Relaxed structures: Y3InN2

In Y3InN2, one Y atom in 18 (3-fold site) was replaced by Ti, Lu or Bi. All runs used one cell of 36 atoms, in which the atoms and the lattice relaxed.

Y3InN2 (P63/mmc), relaxed in r2SCAN (our DFT code):
{"group": "P6_3/mmc", "cell": {"a": 3.508, "c": 21.324}, "sites": [["In", "2b", 0, 0, 0.25], ["N", "4f", "1/3", "2/3", 0.068], ["Y", "2a", 0, 0, 0], ["Y", "4f", "1/3", "2/3", 0.6277]]}

Y3InN2 (P63/mmc), relaxed in vdW-DF3-opt2 (Quantum ESPRESSO):
{"group": "P6_3/mmc", "cell": {"a": 3.49, "c": 21.307}, "sites": [["In", "2b", 0, 0, 0.25], ["N", "4f", "1/3", "2/3", 0.0682], ["Y", "2a", 0, 0, 0], ["Y", "4f", "1/3", "2/3", 0.6272]]}

Y3InN2 (P63/mmc), relaxed in HSE06 (our DFT code):
{"group": "P6_3/mmc", "cell": {"a": 3.499, "c": 21.317}, "sites": [["In", "2b", 0, 0, 0.25], ["N", "4f", "1/3", "2/3", 0.068], ["Y", "2a", 0, 0, 0], ["Y", "4f", "1/3", "2/3", 0.6273]]}

Ti substituting for Y (3-fold site) in Y3InN2 (P63/mmc), 1 in 18, relaxed in r2SCAN (our DFT code):
{"group": "P31m", "cell": {"a": 6.035, "c": 21.149}, "sites": [["In", "3c", 0, 0.6662, 0.7508], ["In", "3c", 0, 0.7031, 0.2457], ["N", "1a", 0, 0, 0.5666], ["N", "1a", 0, 0, 0.9348], ["N", "2b", "1/3", "2/3", 0.5662], ["N", "2b", "1/3", "2/3", 0.9351], ["N", "3c", 0, 0.3106, 0.0741], ["N", "3c", 0, 0.337, 0.4287], ["Ti", "1a", 0, 0, 0.1191], ["Y", "1a", 0, 0, 0.3724], ["Y", "2b", "1/3", "2/3", 0.1325], ["Y", "2b", "1/3", "2/3", 0.3664], ["Y", "3c", 0, 0.3329, 0.6268], ["Y", "3c", 0, 0.3332, 0.875], ["Y", "3c", 0, 0.665, 0.4976], ["Y", "3c", 0, 0.6665, 0.0035]]}

Ti substituting for Y (3-fold site) in Y3InN2 (P63/mmc), 1 in 18, relaxed in PBEsol (our DFT code):
{"group": "P31m", "cell": {"a": 5.968, "c": 21.074}, "sites": [["In", "3c", 0, 0.6662, 0.7507], ["In", "3c", 0, 0.701, 0.2457], ["N", "1a", 0, 0, 0.5665], ["N", "1a", 0, 0, 0.9351], ["N", "2b", "1/3", "2/3", 0.5662], ["N", "2b", "1/3", "2/3", 0.9353], ["N", "3c", 0, 0.311, 0.0745], ["N", "3c", 0, 0.3368, 0.4284], ["Ti", "1a", 0, 0, 0.1186], ["Y", "1a", 0, 0, 0.3725], ["Y", "2b", "1/3", "2/3", 0.1319], ["Y", "2b", "1/3", "2/3", 0.3671], ["Y", "3c", 0, 0.333, 0.8761], ["Y", "3c", 0, 0.3331, 0.6256], ["Y", "3c", 0, 0.6653, 0.4973], ["Y", "3c", 0, 0.6659, 0.0038]]}

Ti substituting for Y (3-fold site) in Y3InN2 (P63/mmc), 1 in 18, relaxed in HSE06 (our DFT code):
{"group": "P31m", "cell": {"a": 6.016, "c": 21.15}, "sites": [["In", "3c", 0, 0.666, 0.7507], ["In", "3c", 0, 0.7002, 0.2457], ["N", "1a", 0, 0, 0.5666], ["N", "1a", 0, 0, 0.9349], ["N", "2b", "1/3", "2/3", 0.5662], ["N", "2b", "1/3", "2/3", 0.9352], ["N", "3c", 0, 0.3078, 0.0744], ["N", "3c", 0, 0.3367, 0.4288], ["Ti", "1a", 0, 0, 0.1185], ["Y", "1a", 0, 0, 0.3725], ["Y", "2b", "1/3", "2/3", 0.1318], ["Y", "2b", "1/3", "2/3", 0.367], ["Y", "3c", 0, 0.333, 0.6263], ["Y", "3c", 0, 0.3333, 0.8754], ["Y", "3c", 0, 0.6652, 0.4976], ["Y", "3c", 0, 0.6667, 0.0032]]}

Lu substituting for Y (3-fold site) in Y3InN2 (P63/mmc), 1 in 18, relaxed in r2SCAN (our DFT code):
{"group": "P31m", "cell": {"a": 6.066, "c": 21.279}, "sites": [["In", "3c", 0, 0.6664, 0.7502], ["In", "3c", 0, 0.6871, 0.249], ["Lu", "1a", 0, 0, 0.125], ["N", "1a", 0, 0, 0.5678], ["N", "1a", 0, 0, 0.9327], ["N", "2b", "1/3", "2/3", 0.5676], ["N", "2b", "1/3", "2/3", 0.9329], ["N", "3c", 0, 0.3291, 0.0695], ["N", "3c", 0, 0.3352, 0.4313], ["Y", "1a", 0, 0, 0.3732], ["Y", "2b", "1/3", "2/3", 0.1296], ["Y", "2b", "1/3", "2/3", 0.3703], ["Y", "3c", 0, 0.3331, 0.8728], ["Y", "3c", 0, 0.3331, 0.6275], ["Y", "3c", 0, 0.6658, 0.4993], ["Y", "3c", 0, 0.6659, 0.0008]]}

Lu substituting for Y (3-fold site) in Y3InN2 (P63/mmc), 1 in 18, relaxed in PBEsol (our DFT code):
{"group": "P31m", "cell": {"a": 5.998, "c": 21.222}, "sites": [["In", "3c", 0, 0.6665, 0.7502], ["In", "3c", 0, 0.6846, 0.249], ["Lu", "1a", 0, 0, 0.1244], ["N", "1a", 0, 0, 0.5678], ["N", "1a", 0, 0, 0.9326], ["N", "2b", "1/3", "2/3", 0.5677], ["N", "2b", "1/3", "2/3", 0.9328], ["N", "3c", 0, 0.3293, 0.0696], ["N", "3c", 0, 0.335, 0.4311], ["Y", "1a", 0, 0, 0.3738], ["Y", "2b", "1/3", "2/3", 0.1284], ["Y", "2b", "1/3", "2/3", 0.3714], ["Y", "3c", 0, 0.3331, 0.8738], ["Y", "3c", 0, 0.3332, 0.6264], ["Y", "3c", 0, 0.6659, 0.0008], ["Y", "3c", 0, 0.6661, 0.4993]]}

Lu substituting for Y (3-fold site) in Y3InN2 (P63/mmc), 1 in 18, relaxed in HSE06 (our DFT code):
{"group": "P31m", "cell": {"a": 6.052, "c": 21.279}, "sites": [["In", "3c", 0, 0.6664, 0.7501], ["In", "3c", 0, 0.6854, 0.2492], ["Lu", "1a", 0, 0, 0.1252], ["N", "1a", 0, 0, 0.5678], ["N", "1a", 0, 0, 0.9326], ["N", "2b", "1/3", "2/3", 0.5676], ["N", "2b", "1/3", "2/3", 0.9328], ["N", "3c", 0, 0.3305, 0.0691], ["N", "3c", 0, 0.3352, 0.4314], ["Y", "1a", 0, 0, 0.3735], ["Y", "2b", "1/3", "2/3", 0.1288], ["Y", "2b", "1/3", "2/3", 0.371], ["Y", "3c", 0, 0.3331, 0.6271], ["Y", "3c", 0, 0.3331, 0.8731], ["Y", "3c", 0, 0.666, 0.4995], ["Y", "3c", 0, 0.6661, 0.0006]]}

Bi substituting for Y (3-fold site) in Y3InN2 (P63/mmc), 1 in 18, relaxed in r2SCAN (our DFT code):
{"group": "P31m", "cell": {"a": 6.077, "c": 21.641}, "sites": [["Bi", "1a", 0, 0, 0.1668], ["In", "3c", 0, 0.623, 0.2572], ["In", "3c", 0, 0.6677, 0.7482], ["N", "1a", 0, 0, 0.5689], ["N", "1a", 0, 0, 0.9275], ["N", "2b", "1/3", "2/3", 0.5691], ["N", "2b", "1/3", "2/3", 0.9258], ["N", "3c", 0, 0.3312, 0.4349], ["N", "3c", 0, 0.3732, 0.0575], ["Y", "1a", 0, 0, 0.3736], ["Y", "2b", "1/3", "2/3", 0.119], ["Y", "2b", "1/3", "2/3", 0.3775], ["Y", "3c", 0, 0.3336, 0.6273], ["Y", "3c", 0, 0.3357, 0.8693], ["Y", "3c", 0, 0.6676, 0.5016], ["Y", "3c", 0, 0.6763, 0.9975]]}

Bi substituting for Y (3-fold site) in Y3InN2 (P63/mmc), 1 in 18, relaxed in PBEsol (our DFT code):
{"group": "P31m", "cell": {"a": 6.008, "c": 21.514}, "sites": [["Bi", "1a", 0, 0, 0.1596], ["In", "3c", 0, 0.633, 0.2567], ["In", "3c", 0, 0.6675, 0.7485], ["N", "1a", 0, 0, 0.5686], ["N", "1a", 0, 0, 0.9283], ["N", "2b", "1/3", "2/3", 0.5688], ["N", "2b", "1/3", "2/3", 0.9272], ["N", "3c", 0, 0.3316, 0.434], ["N", "3c", 0, 0.3699, 0.0591], ["Y", "1a", 0, 0, 0.3743], ["Y", "2b", "1/3", "2/3", 0.1199], ["Y", "2b", "1/3", "2/3", 0.377], ["Y", "3c", 0, 0.3335, 0.6262], ["Y", "3c", 0, 0.3354, 0.8707], ["Y", "3c", 0, 0.6673, 0.5011], ["Y", "3c", 0, 0.6755, 0.998]]}

Bi substituting for Y (3-fold site) in Y3InN2 (P63/mmc), 1 in 18, relaxed in vdW-DF3-opt2 (Quantum ESPRESSO):
{"group": "P31m", "cell": {"a": 6.046, "c": 21.569}, "sites": [["Bi", "1a", 0, 0, 0.1596], ["In", "3c", 0, 0.633, 0.2568], ["In", "3c", 0, 0.6675, 0.7485], ["N", "1a", 0, 0, 0.5689], ["N", "1a", 0, 0, 0.9281], ["N", "2b", "1/3", "2/3", 0.569], ["N", "2b", "1/3", "2/3", 0.9269], ["N", "3c", 0, 0.3317, 0.4342], ["N", "3c", 0, 0.3703, 0.0589], ["Y", "1a", 0, 0, 0.3742], ["Y", "2b", "1/3", "2/3", 0.1201], ["Y", "2b", "1/3", "2/3", 0.3769], ["Y", "3c", 0, 0.3335, 0.6268], ["Y", "3c", 0, 0.3354, 0.8702], ["Y", "3c", 0, 0.6673, 0.5013], ["Y", "3c", 0, 0.6757, 0.9978]]}

Bi substituting for Y (3-fold site) in Y3InN2 (P63/mmc), 1 in 18, relaxed in HSE06 (our DFT code):
{"group": "P31m", "cell": {"a": 6.062, "c": 21.641}, "sites": [["Bi", "1a", 0, 0, 0.1659], ["In", "3c", 0, 0.6267, 0.2572], ["In", "3c", 0, 0.6676, 0.7482], ["N", "1a", 0, 0, 0.569], ["N", "1a", 0, 0, 0.9277], ["N", "2b", "1/3", "2/3", 0.5692], ["N", "2b", "1/3", "2/3", 0.9258], ["N", "3c", 0, 0.3315, 0.4351], ["N", "3c", 0, 0.3737, 0.0573], ["Y", "1a", 0, 0, 0.3744], ["Y", "2b", "1/3", "2/3", 0.1185], ["Y", "2b", "1/3", "2/3", 0.3778], ["Y", "3c", 0, 0.3335, 0.6268], ["Y", "3c", 0, 0.3357, 0.8697], ["Y", "3c", 0, 0.6674, 0.5016], ["Y", "3c", 0, 0.6762, 0.9976]]}
